Relaxed structures: K2Pb2O3

In K2Pb2O3, one Pb atom in 8 was replaced by Ga, Sn or Bi. All runs used one cell of 28 atoms, in which the atoms and the lattice relaxed.

K2Pb2O3 (I213), relaxed in vdW-DF3-opt1 (Quantum ESPRESSO):
{"group": "I2_13", "cell": {"a": 8.352}, "sites": [["K", "8a", 0.2224, 0.2224, 0.2224], ["O", "12b", 0, 0.25, 0.9542], ["Pb", "8a", 0.0119, 0.4881, 0.5119]]}

Ga substituting for Pb in K2Pb2O3 (I213), 1 in 8, relaxed in r2SCAN (our DFT code):
{"group": "R3", "cell": {"a": 11.843, "c": 14.718}, "sites": [["Ga", "3a", 0, 0, 0.0266], ["K", "3a", 0, 0, 0.2371], ["K", "3a", 0, 0, 0.7274], ["K", "9b", 0.0066, 0.5272, 0.2571], ["K", "9b", 0.0166, 0.5315, 0.7552], ["O", "9b", 0.1029, 0.676, 0.4252], ["O", "9b", 0.1098, 0.6799, 0.9269], ["O", "9b", 0.1704, 0.0679, 0.0686], ["O", "9b", 0.1797, 0.0693, 0.571], ["Pb", "3a", 0, 0, 0.4942], ["Pb", "9b", 0.0028, 0.4933, 0.4999], ["Pb", "9b", 0.0053, 0.4957, 0.001]]}

Ga substituting for Pb in K2Pb2O3 (I213), 1 in 8, relaxed in PBEsol (our DFT code):
{"group": "R3", "cell": {"a": 11.792, "c": 14.656}, "sites": [["Ga", "3a", 0, 0, 0.026], ["K", "3a", 0, 0, 0.2374], ["K", "3a", 0, 0, 0.7273], ["K", "9b", 0.0066, 0.5279, 0.2572], ["K", "9b", 0.0168, 0.5325, 0.7555], ["O", "9b", 0.1061, 0.6774, 0.4267], ["O", "9b", 0.1126, 0.6814, 0.9283], ["O", "9b", 0.172, 0.0664, 0.0667], ["O", "9b", 0.1813, 0.0669, 0.5693], ["Pb", "3a", 0, 0, 0.4933], ["Pb", "9b", 0.0034, 0.4923, 0.5002], ["Pb", "9b", 0.0059, 0.4947, 0.0014]]}

Sn substituting for Pb in K2Pb2O3 (I213), 1 in 8, relaxed in r2SCAN (our DFT code):
{"group": "R3", "cell": {"a": 11.91, "c": 14.689}, "sites": [["K", "3a", 0, 0, 0.2291], ["K", "3a", 0, 0, 0.7296], ["K", "9b", 0.0116, 0.53, 0.2574], ["K", "9b", 0.015, 0.5308, 0.7576], ["O", "9b", 0.1027, 0.676, 0.4266], ["O", "9b", 0.1083, 0.6797, 0.9279], ["O", "9b", 0.1713, 0.0694, 0.0709], ["O", "9b", 0.1793, 0.0707, 0.572], ["Pb", "3a", 0, 0, 0.495], ["Pb", "9b", 0.0022, 0.4935, 0.5007], ["Pb", "9b", 0.0051, 0.4965, 0.0021], ["Sn", "3a", 0, 0, 0.0006]]}

Sn substituting for Pb in K2Pb2O3 (I213), 1 in 8, relaxed in PBEsol (our DFT code):
{"group": "R3", "cell": {"a": 11.85, "c": 14.616}, "sites": [["K", "3a", 0, 0, 0.2282], ["K", "3a", 0, 0, 0.7293], ["K", "9b", 0.012, 0.5309, 0.2577], ["K", "9b", 0.0154, 0.5319, 0.7578], ["O", "9b", 0.106, 0.6778, 0.4282], ["O", "9b", 0.1114, 0.6814, 0.9296], ["O", "9b", 0.1731, 0.0679, 0.0693], ["O", "9b", 0.181, 0.0687, 0.5703], ["Pb", "3a", 0, 0, 0.4937], ["Pb", "9b", 0.0033, 0.4927, 0.5012], ["Pb", "9b", 0.006, 0.4955, 0.0025], ["Sn", "3a", 0, 0, 0.999]]}

Sn substituting for Pb in K2Pb2O3 (I213), 1 in 8, relaxed in vdW-DF3-opt1 (Quantum ESPRESSO):
{"group": "R3", "cell": {"a": 11.771, "c": 14.527}, "sites": [["K", "3a", 0, 0, 0.2254], ["K", "3a", 0, 0, 0.7262], ["K", "9b", 0.0139, 0.5345, 0.2586], ["K", "9b", 0.0173, 0.5355, 0.7588], ["O", "9b", 0.1096, 0.6797, 0.4299], ["O", "9b", 0.1147, 0.6833, 0.9314], ["O", "9b", 0.1749, 0.0664, 0.0676], ["O", "9b", 0.1826, 0.0669, 0.5687], ["Pb", "3a", 0, 0, 0.49], ["Pb", "9b", 0.0062, 0.4905, 0.5024], ["Pb", "9b", 0.0087, 0.493, 0.0037], ["Sn", "3a", 0, 0, 0.9955]]}

Bi substituting for Pb in K2Pb2O3 (I213), 1 in 8, spin-polarized, relaxed in r2SCAN (our DFT code):
{"group": "R3", "cell": {"a": 11.914, "c": 14.64}, "sites": [["Bi", "3a", 0, 0, 0.991], ["K", "3a", 0, 0, 0.2259], ["K", "3a", 0, 0, 0.7258], ["K", "9b", 0.0159, 0.5323, 0.7584], ["K", "9b", 0.0168, 0.533, 0.2583], ["O", "9b", 0.1058, 0.6781, 0.4283], ["O", "9b", 0.108, 0.6784, 0.9287], ["O", "9b", 0.1729, 0.07, 0.0693], ["O", "9b", 0.1787, 0.0714, 0.5717], ["Pb", "3a", 0, 0, 0.4933], ["Pb", "9b", 0.0052, 0.4949, 0.0024], ["Pb", "9b", 0.0062, 0.4964, 0.5042]]}

Bi substituting for Pb in K2Pb2O3 (I213), 1 in 8, spin-polarized, relaxed in PBEsol (our DFT code):
{"group": "R3", "cell": {"a": 11.854, "c": 14.561}, "sites": [["Bi", "3a", 0, 0, 0.9898], ["K", "3a", 0, 0, 0.2254], ["K", "3a", 0, 0, 0.7246], ["K", "9b", 0.0162, 0.5334, 0.7587], ["K", "9b", 0.0176, 0.5342, 0.2585], ["O", "9b", 0.1092, 0.68, 0.4301], ["O", "9b", 0.1112, 0.68, 0.9304], ["O", "9b", 0.1747, 0.0689, 0.0677], ["O", "9b", 0.1803, 0.07, 0.57], ["Pb", "3a", 0, 0, 0.4917], ["Pb", "9b", 0.0061, 0.4939, 0.0027], ["Pb", "9b", 0.007, 0.4954, 0.5047]]}
